Relaxed structures: CoSi

In CoSi, every Co atom was replaced by Fe, Ni or Pt. Each began in the structure of CoSi, and the atoms and the lattice relaxed within its symmetry.

PtSi (P213), held on the lattice of CoSi, relaxed in PBEsol (VASP):
{"group": "P2_13", "cell": {"a": 4.386}, "sites": [["Pt", "4a", 0.0767, 0.9233, 0.4233], ["Si", "4a", 0.0905, 0.4095, 0.5905]]}
